Relaxed structures: CuNb2O6

In CuNb2O6, a fraction x of the O atoms was replaced by S. Every composition used one cell of 9 atoms with 6 of these sites, and the atoms and the lattice relaxed.

CuNb2O6 (P-1), spin-polarized, not the ground state, relaxed in optPBE-vdW (VASP):
{"group": "P-1", "cell": {"a": 3.872, "b": 5.204, "c": 6.564, "alpha": 67.33, "beta": 79.42, "gamma": 71.17}, "sites": [["Cu", "1a", 0, 0, 0], ["Nb", "2i", 0.1695, 0.2777, 0.3591], ["O", "2i", 0.0143, 0.6818, 0.2919], ["O", "2i", 0.2444, 0.2051, 0.1036], ["O", "2i", 0.3145, 0.8192, 0.5723]]}

CuNb2S5O (P1), relaxed in PBEsol (our DFT code):
9
Lattice="4.8765 0.0071 0.1457 2.131 5.5646 0.0611 0.5677 3.0096 6.8372" pbc="T T T"
Cu 0.026 0.021 0.033
S 5.26 4.318 0.831
S 4.959 1.001 2.242
Nb 4.899 3.317 2.835
S 2.551 3.392 2.823
O 4.738 4.917 4.071
Nb 2.944 5.333 4.252
S 2.66 7.609 4.906
S 2.264 4.418 6.182

CuNb2S5O (P1), relaxed in optPBE-vdW (VASP):
9
Lattice="4.935 0.0074 0.1329 2.1567 5.6598 0.054 0.5527 3.0592 6.9603" pbc="T T T"
Cu 0.014 0.026 0.027
S 5.267 4.347 0.822
S 5.003 1.026 2.27
Nb 4.93 3.361 2.849
S 2.565 3.456 2.907
O 4.792 5.003 4.104
Nb 2.992 5.433 4.334
S 2.673 7.733 4.982
S 2.342 4.521 6.294

CuNb2S5O (P1), relaxed in HSE06 (our DFT code):
9
Lattice="4.9975 0.0277 0.2137 2.2074 5.6282 0.0907 0.6875 3.0413 6.9408" pbc="T T T"
Cu 0.03 0.016 0.033
S 5.456 4.369 0.976
S 5.153 1.041 2.373
Nb 5.054 3.366 2.939
S 2.702 3.467 2.92
O 4.875 4.943 4.173
Nb 3.107 5.404 4.351
S 2.808 7.699 4.98
S 2.385 4.484 6.235

CuNb2S6 (P-1), relaxed in PBEsol (our DFT code):
{"group": "P-1", "cell": {"a": 4.896, "b": 5.945, "c": 7.523, "alpha": 66.92, "beta": 85.65, "gamma": 69.57}, "sites": [["Cu", "1a", 0, 0, 0], ["Nb", "2i", 0.206, 0.6205, 0.6152], ["S", "2i", 0.0077, 0.9839, 0.7036], ["S", "2i", 0.2479, 0.2816, 0.9025], ["S", "2i", 0.3162, 0.3802, 0.399]]}

CuNb2S6 (P-1), relaxed in optPBE-vdW (VASP):
{"group": "P-1", "cell": {"a": 4.974, "b": 6.064, "c": 7.69, "alpha": 66.82, "beta": 86.05, "gamma": 69.94}, "sites": [["Cu", "1a", 0, 0, 0], ["Nb", "2i", 0.2118, 0.6232, 0.6219], ["S", "2i", 0.0112, 0.9824, 0.7042], ["S", "2i", 0.2542, 0.2921, 0.9051], ["S", "2i", 0.3138, 0.379, 0.4094]]}

CuNb2S6 (P-1), relaxed in HSE06 (our DFT code):
{"group": "P-1", "cell": {"a": 4.954, "b": 6.026, "c": 7.639, "alpha": 67.07, "beta": 79.57, "gamma": 69.82}, "sites": [["Cu", "1a", 0, 0, 0], ["Nb", "2i", 0.2085, 0.2446, 0.3797], ["S", "2i", 0.0065, 0.685, 0.2988], ["S", "2i", 0.2406, 0.1924, 0.1022], ["S", "2i", 0.3164, 0.7924, 0.5909]]}
